Relaxed structures: Mg2BiSbN4

In Mg2BiSbN4, a fraction x of the Mg atoms was replaced by Zn. Every composition used one cell of 16 atoms with 4 of these sites, and the atoms and the lattice relaxed.

Mg3ZnBi2Sb2N8 (P1), relaxed in PBEsol (VASP):
16
Lattice="7.34 0.0081 -0.0021 0.0064 5.8661 -0.0124 -0.0015 -0.0116 5.5412" pbc="T T T"
Sb 0.009 1.838 0.024
Zn 1.845 4.852 -0.005
Mg 5.516 4.876 -0.011
N 2.077 4.94 2.004
N 0.005 1.77 2.055
N 5.291 4.931 2.057
N 3.667 2.049 2.346
Bi 0.028 3.992 2.744
Mg 1.839 0.99 2.758
Mg 5.501 1.01 2.768
Sb 3.67 4.026 2.771
N 1.589 0.86 4.823
N 5.716 0.944 4.845
N 3.651 4.121 4.804
N 0.027 3.803 5.116
Bi 3.645 1.883 5.506

Mg3ZnBi2Sb2N8 (P1), relaxed in r2SCAN (VASP):
16
Lattice="7.3559 0.0109 -0.0029 0.0086 5.8611 -0.0092 -0.0022 -0.0086 5.5501" pbc="T T T"
Sb 0.004 1.832 0.024
Zn 1.856 4.859 -0.001
Mg 5.528 4.874 -0.005
N 0.003 1.766 2.049
N 2.099 4.94 2.016
N 5.294 4.93 2.059
N 3.677 2.057 2.358
Mg 1.842 0.992 2.764
Mg 5.514 1.009 2.775
Bi 0.028 3.991 2.753
Sb 3.684 4.027 2.778
N 1.579 0.875 4.824
N 5.739 0.943 4.848
N 3.67 4.115 4.807
N 0.017 3.793 5.128
Bi 3.655 1.88 5.519

MgZnBiSbN4 (Pc), relaxed in PBEsol (VASP):
{"group": "Pc", "cell": {"a": 5.564, "b": 5.84, "c": 9.151, "beta": 127.42}, "sites": [["Bi", "2a", 0.5022, 0.3206, 0.4996], ["Mg", "2a", 0.7512, 0.168, 0.251], ["N", "2a", 0.076, 0.3493, 0.5029], ["N", "2a", 0.3484, 0.1485, 0.2189], ["N", "2a", 0.6284, 0.2973, 0.9975], ["N", "2a", 0.9143, 0.16, 0.7793], ["Sb", "2a", 0.9964, 0.3123, 0.0005], ["Zn", "2a", 0.2482, 0.1743, 0.7504]]}

MgZn3Bi2Sb2N8 (P1), relaxed in PBEsol (VASP):
16
Lattice="7.2196 -0.0133 -0.0005 -0.0104 5.8046 0.0157 -0.0005 0.0146 5.571" pbc="T T T"
Bi 3.637 1.833 0.007
Sb 7.211 1.788 0.02
Mg 1.789 4.815 0.02
Zn 5.403 4.783 0.018
N 5.178 4.946 2.031
N -0.002 1.711 2.053
N 1.996 4.932 2.09
N 3.609 2.026 2.392
Zn 1.801 1.013 2.809
Zn 5.417 0.996 2.795
Bi 7.186 3.937 2.783
Sb 3.604 4.004 2.83
N 5.646 0.848 4.796
N 1.608 0.941 4.823
N 3.619 4.071 4.859
N 7.188 3.778 5.18

MgZn3Bi2Sb2N8 (P1), relaxed in r2SCAN (VASP):
16
Lattice="7.2614 -0.0143 0.001 -0.0113 5.8061 0.0108 0.0007 0.01 5.5754" pbc="T T T"
Bi 3.653 1.83 0.004
Sb 7.256 1.787 0.021
Mg 1.801 4.816 0.017
Zn 5.434 4.787 0.016
N -0.002 1.72 2.047
N 5.194 4.933 2.036
N 2.02 4.919 2.082
N 3.628 2.035 2.388
Zn 1.812 1.006 2.811
Zn 5.449 0.99 2.799
Bi 7.23 3.942 2.785
Sb 3.622 4.004 2.827
N 1.604 0.933 4.835
N 5.692 0.856 4.809
N 3.633 4.066 4.852
N 7.241 3.765 5.183

Zn2BiSbN4 (Pmn21), relaxed in PBEsol (VASP):
{"group": "Pmn2_1", "cell": {"a": 7.175, "b": 5.767, "c": 5.579}, "sites": [["Bi", "2a", 0, 0.6835, 0.5006], ["N", "2a", 0, 0.2966, 0.3691], ["N", "2a", 0, 0.6513, 0.9298], ["N", "4b", 0.2208, 0.1478, 0.8626], ["Sb", "2a", 0, 0.3085, 0.0049], ["Zn", "4b", 0.2497, 0.1742, 0.5026]]}

Zn2BiSbN4 (Pmn21), relaxed in r2SCAN (VASP):
{"group": "Pmn2_1", "cell": {"a": 7.227, "b": 5.772, "c": 5.584}, "sites": [["Bi", "2a", 0, 0.6843, 0.5003], ["N", "2a", 0, 0.2978, 0.3676], ["N", "2a", 0, 0.6493, 0.929], ["N", "4b", 0.219, 0.1498, 0.864], ["Sb", "2a", 0, 0.3084, 0.0047], ["Zn", "4b", 0.2498, 0.1739, 0.5026]]}
